Relaxed structures: Mg5Ni3O8

One point defect at a time was put into Mg5Ni3O8: O vacancy (next to 3 Mg and 3 Ni); O vacancy (next to 4 Mg and 2 Ni); Mg vacancy (site 3 of 3). The perfect cell has 32 atoms. Its lattice was held, and the atoms relaxed.

Mg5Ni3O8 (R-3m), spin-polarized, relaxed in r2SCAN (VASP):
{"group": "R-3m", "cell": {"a": 5.929, "c": 14.426}, "sites": [["Mg", "3a", 0, 0, 0], ["Mg", "3b", 0, 0, 0.5], ["Mg", "9d", 0, 0.5, 0.5], ["Ni", "9e", 0, 0.5, 0], ["O", "6c", 0, 0, 0.2492], ["O", "18h", 0.002, 0.501, 0.751]]}

Mg5Ni3O8 (R-3m), spin-polarized, relaxed in PBEsol (Quantum ESPRESSO):
{"group": "R-3m", "cell": {"a": 5.943, "c": 14.373}, "sites": [["Mg", "3a", 0, 0, 0], ["Mg", "3b", 0, 0, 0.5], ["Mg", "9d", 0, 0.5, 0.5], ["Ni", "9e", 0, 0.5, 0], ["O", "6c", 0, 0, 0.2506], ["O", "18h", 0.0016, 0.5008, 0.7506]]}

A neutral O vacancy (next to 3 Mg and 3 Ni) in Mg5Ni3O8 (R-3m), 32-atom cell, spin-polarized, relaxed in r2SCAN (VASP):
{"group": "R3m", "cell": {"a": 5.929, "c": 28.851}, "sites": [["Mg", "3a", 0, 0, 0.0002], ["Mg", "3a", 0, 0, 0.2499], ["Mg", "3a", 0, 0, 0.5005], ["Mg", "3a", 0, 0, 0.7515], ["Mg", "9b", 0.1685, 0.3371, 0.5824], ["Mg", "9b", 0.1717, 0.3433, 0.0827], ["Ni", "9b", 0.1674, 0.3347, 0.333], ["Ni", "9b", 0.1751, 0.3503, 0.8322], ["O", "3a", 0, 0, 0.3747], ["O", "3a", 0, 0, 0.6249], ["O", "3a", 0, 0, 0.8759], ["O", "9b", 0.0016, 0.5008, 0.6251], ["O", "9b", 0.0043, 0.5022, 0.1244], ["O", "9b", 0.1676, 0.3352, 0.2091], ["O", "9b", 0.1692, 0.3384, 0.7102]]}

A neutral O vacancy (next to 3 Mg and 3 Ni) in Mg5Ni3O8 (R-3m), 32-atom cell, spin-polarized, relaxed in PBEsol (Quantum ESPRESSO):
{"group": "R3m", "cell": {"a": 5.943, "c": 28.745}, "sites": [["Mg", "3a", 0, 0, 0.0004], ["Mg", "3a", 0, 0, 0.2503], ["Mg", "3a", 0, 0, 0.5004], ["Mg", "3a", 0, 0, 0.7515], ["Mg", "9b", 0.1693, 0.3385, 0.5823], ["Mg", "9b", 0.1722, 0.3444, 0.0826], ["Ni", "9b", 0.168, 0.336, 0.3329], ["Ni", "9b", 0.1766, 0.3532, 0.8319], ["O", "3a", 0, 0, 0.3744], ["O", "3a", 0, 0, 0.625], ["O", "3a", 0, 0, 0.8757], ["O", "9b", 0.0008, 0.5004, 0.6253], ["O", "9b", 0.0014, 0.5007, 0.8748], ["O", "9b", 0.0028, 0.5014, 0.1251], ["O", "9b", 0.1697, 0.3395, 0.7107]]}

A neutral O vacancy (next to 4 Mg and 2 Ni) in Mg5Ni3O8 (R-3m), 32-atom cell, spin-polarized, relaxed in r2SCAN (VASP):
31
Lattice="-2.9645 5.1347 0 2.9645 5.1347 0 0 -3.4231 -9.6171" pbc="T T T"
Ni -1.474 -0.857 -9.607
Mg -2.953 1.705 -9.606
Ni 0.005 1.705 -9.607
Ni -1.476 4.275 -9.614
O -0.003 -1.723 -8.419
O -1.485 0.857 -8.407
O 1.491 0.864 -8.419
O 0.01 3.418 -8.428
Mg 0.018 -0.011 -7.173
Mg -1.492 2.578 -7.206
Mg 1.484 2.566 -7.197
Mg -0.014 5.138 -7.206
O -1.465 4.269 -6.088
O -0.005 1.735 -6.02
O 1.46 4.271 -6.02
O 0.002 6.845 -6.023
Mg -0.091 3.476 -4.882
Ni -1.476 0.852 -4.828
Ni 1.481 0.981 -4.732
Ni 2.856 3.361 -4.732
O 0.002 -0.001 -3.59
O -1.443 2.559 -3.586
O 0.027 5.105 -3.586
Mg -0.029 1.674 -2.382
Mg -1.472 4.273 -2.432
Mg 1.501 4.323 -2.382
Mg 0.05 6.817 -2.392
O 0.031 3.405 -1.257
O -1.48 5.99 -1.245
O 1.501 5.98 -1.201
O 0.001 8.556 -1.245

A neutral O vacancy (next to 4 Mg and 2 Ni) in Mg5Ni3O8 (R-3m), 32-atom cell, spin-polarized, relaxed in PBEsol (Quantum ESPRESSO):
31
Lattice="-2.9715 5.1468 0 2.9715 5.1468 0 0 -3.4312 -9.5817" pbc="T T T"
Ni -1.474 -0.86 -9.569
Mg -2.959 1.708 -9.576
Ni 0.008 1.707 -9.569
Ni -1.475 4.283 -9.573
O -0.006 -1.727 -8.391
O -1.486 0.858 -8.369
O 1.493 0.868 -8.391
O 0.015 3.423 -8.424
Mg -1.496 2.58 -7.178
Mg 1.485 2.574 -7.168
Mg -0.011 5.153 -7.178
Mg 0.027 -0.016 -7.143
O -1.449 4.268 -6.098
O 0.003 1.734 -5.978
O 1.472 4.277 -5.978
O -0.023 6.876 -5.942
Mg -0.102 3.49 -4.867
Ni -1.489 0.86 -4.815
Ni 1.47 0.979 -4.698
Ni 2.858 3.384 -4.698
O 0.011 -0.007 -3.612
O -1.455 2.567 -3.58
O 0.02 5.124 -3.58
Mg -0.034 1.674 -2.378
Mg -1.47 4.28 -2.414
Mg 1.505 4.34 -2.378
Mg 0.049 6.834 -2.381
O 0.047 3.404 -1.266
O -1.485 6.008 -1.248
O 1.504 5.994 -1.198
O -0.002 8.576 -1.248

A neutral Mg vacancy (site 3 of 3) in Mg5Ni3O8 (R-3m), 32-atom cell, spin-polarized, relaxed in r2SCAN (VASP):
{"group": "C2/m", "cell": {"a": 10.269, "b": 5.929, "c": 10.208, "beta": 109.59}, "sites": [["Mg", "2b", 0, 0.5, 0], ["Mg", "2c", 0, 0, 0.5], ["Mg", "2d", 0, 0.5, 0.5], ["Mg", "4e", 0.25, 0.25, 0], ["Mg", "4f", 0.25, 0.25, 0.5], ["Mg", "4i", 0.2441, 0, 0.2443], ["Ni", "4i", 0.2463, 0, 0.7477], ["Ni", "8j", 0.0001, 0.2471, 0.2446], ["O", "4i", 0.1223, 0.5, 0.382], ["O", "4i", 0.1266, 0, 0.3761], ["O", "4i", 0.1269, 0, 0.8704], ["O", "4i", 0.1273, 0.5, 0.8772], ["O", "8j", 0.1288, 0.2422, 0.6277], ["O", "8j", 0.138, 0.2767, 0.1389]]}

A neutral Mg vacancy (site 3 of 3) in Mg5Ni3O8 (R-3m), 32-atom cell, spin-polarized, relaxed in PBEsol (Quantum ESPRESSO):
{"group": "C2/m", "cell": {"a": 10.294, "b": 5.943, "c": 10.178, "beta": 109.7}, "sites": [["Mg", "2a", 0, 0, 0], ["Mg", "2b", 0, 0.5, 0], ["Mg", "2c", 0, 0, 0.5], ["Mg", "4e", 0.25, 0.25, 0], ["Mg", "4f", 0.25, 0.25, 0.5], ["Mg", "4i", 0.2438, 0.5, 0.7446], ["Ni", "4i", 0.2463, 0.5, 0.2476], ["Ni", "8j", 0.0001, 0.2532, 0.744], ["O", "4i", 0.1217, 0, 0.8806], ["O", "4i", 0.1248, 0.5, 0.3675], ["O", "4i", 0.1261, 0.5, 0.8755], ["O", "4i", 0.1273, 0, 0.377], ["O", "8j", 0.1285, 0.2575, 0.1283], ["O", "8j", 0.1374, 0.2232, 0.6393]]}
